Relaxed structures: SrSO3

One point defect at a time was put into SrSO3: O vacancy (site 1 of 2); Sr vacancy; Li interstitial. The perfect cell has 30 atoms. Its lattice was held, and the atoms relaxed.

A neutral O vacancy (site 1 of 2) in SrSO3 (P21/m), 30-atom cell, relaxed in PBEsol:
29
Lattice="4.403 5.2499 0.0244 1.7546 -5.2499 -6.0039 -2.6484 5.2499 -6.0283" pbc="T T T"
S -0.836 1.147 -10.935
Sr 1.422 3.929 -10.373
O -0.648 2.454 -10.008
O 1.499 -2.533 -7.99
O 1.462 -0.114 -8.01
O 1.586 5.161 -8.024
O 1.54 2.741 -7.944
Sr -0.656 1.385 -7.718
Sr 3.758 1.301 -7.63
S 1.686 -1.318 -7.062
S 1.753 3.974 -7.047
S 1.714 9.211 -7.005
O 3.206 -1.293 -6.781
O -1.163 3.958 -6.756
O 3.26 3.954 -6.723
O 0.278 1.384 -5.299
O 0.278 6.569 -5.251
O 4.644 1.129 -5.222
S 1.788 1.322 -4.987
S 1.803 6.612 -4.977
Sr -0.164 3.934 -4.372
Sr 4.195 3.886 -4.303
O 1.988 7.854 -4.073
O 1.933 0.108 -4.047
O 2.014 2.531 -4.049
O 2.034 5.415 -4.032
O 4.143 2.732 -1.88
O 4.162 5.146 -1.937
Sr 1.965 1.319 -1.628

A neutral Li interstitial in SrSO3 (P21/m), 30-atom cell, relaxed in PBEsol:
31
Lattice="4.403 5.2499 0.0244 1.7546 -5.2499 -6.0039 -2.6484 5.2499 -6.0283" pbc="T T T"
Sr 1.569 4.14 -10.427
O -0.48 2.499 -10.061
O -0.522 0.164 -10.034
Li 1.115 1.326 -9.418
O 1.528 -2.459 -7.986
O 1.487 -0.044 -8.045
O 1.516 2.673 -8.049
O 1.447 5.094 -7.948
Sr -0.885 1.31 -7.567
Sr 3.824 1.32 -7.614
S 1.683 3.851 -7.054
S 1.715 -1.237 -7.045
O 3.245 -1.171 -6.786
O 3.199 3.89 -6.76
O -1.186 3.867 -6.739
O 0.242 1.3 -5.273
O 0.222 6.485 -5.173
S 1.828 -3.921 -5.071
O 4.667 1.383 -5.147
S 1.775 1.296 -5.013
S 1.771 6.519 -4.962
Sr -0.233 3.79 -4.384
Sr 4.205 3.877 -4.288
O 1.989 0.098 -4.068
O 1.986 2.503 -4.073
O 2.021 5.319 -4.041
O 1.966 7.738 -4.039
O 4.181 5.142 -1.975
O 4.093 2.743 -1.889
Sr 1.945 1.33 -1.65
S 4.338 3.987 -0.948
